CuAgSe3 (C2)

This crystal was derived from Ag2O3 (Fdd2) by making a 1 + 1 superlattice of Ag and Cu (001) planes, then replacing O by Se.

The geometry is from r2SCAN (VASP, 520 eV cutoff) under symmetry constraints. Values from PBEsol (VASP) and the machine-learned potential MACE-MPA-0 follow a separate relaxation.

Computing times, on virtual CPUs of a shared AMD EPYC server
Method | k-points | One run
r2SCAN (VASP) | 7×7×7 | not given
r2SCAN (GPAW) | 7×7×7 | 33 min on 8 CPUs
PBEsol (VASP) | 7×7×7 | not given
MS0 (VASP) | 7×7×7 | not given
HSE06 (VASP) | 4×4×4 | not given
MACE-MPA-0 | n/a | under 1 s on 1 CPU
PBEsol+DMFT (w2dynamics) | 10×10×10 | not given
One run is the wall time to compute the 10-atom cell from scratch, at fixed geometry with those k-points, plus any analysis of its bands, orbitals and charges, which differs between methods. DMFT's k-points and times are for primitive cells, which can have fewer atoms, and one run covers its bands and all the iterations of its loop.

An atom moved by 1.3 Å as the cell relaxed, so its bonds may not be those that it was built with. The cell's proportions changed by 26% as it relaxed. The density of states is a broadened average over interpolated bands, and can be 20% or more from the value at the Fermi level itself.

Property | r2SCAN | PBEsol | MACE-MPA-0
Formation energy (eV/atom) | −0.017 | 0.016 | 0.002
Volume per atom (Å³) | 21.69 | 20.85 | 22.37
Density of states at E_F (states/eV per atom) | 0.49 | 0.53 | n/a

It has no band gap in r2SCAN, and the states at the Fermi level are mainly Se p and Cu d. Dynamical mean-field theory (PBEsol+DMFT in w2dynamics; U = 9.4 eV and J = 0.98 eV on Cu d; a static U of 3 eV on Se p) describes the paramagnet at 600 K. Such results depend on U and J, and some true Mott insulators stay metals. The paramagnet is a Fermi liquid. It has a mass enhancement of 1.0 and no large unscreened d moment.

At 0 K, MACE-MPA-0 finds almost no stiffness against one strain.

The crystal is monoclinic (C2). Its primitive cell in POSCAR format:
CuAgSe3
1.0
0 0 -4.0142
4.6809 5.0049 2.0071
6.5339 -4.5544 2.0071
Se Cu Ag
6 2 2
Direct
0.4447 0 0
0.6302 0.5 0.5
0.6005 0.0339 0.3304
0.2362 0.9661 0.6696
0.5851 0.5186 0.8062
0.2603 0.4814 0.1938
0.5744 0.7927 0.5812
0.2005 0.2073 0.4188
0.8379 0.7265 0.0896
0.0219 0.2735 0.9104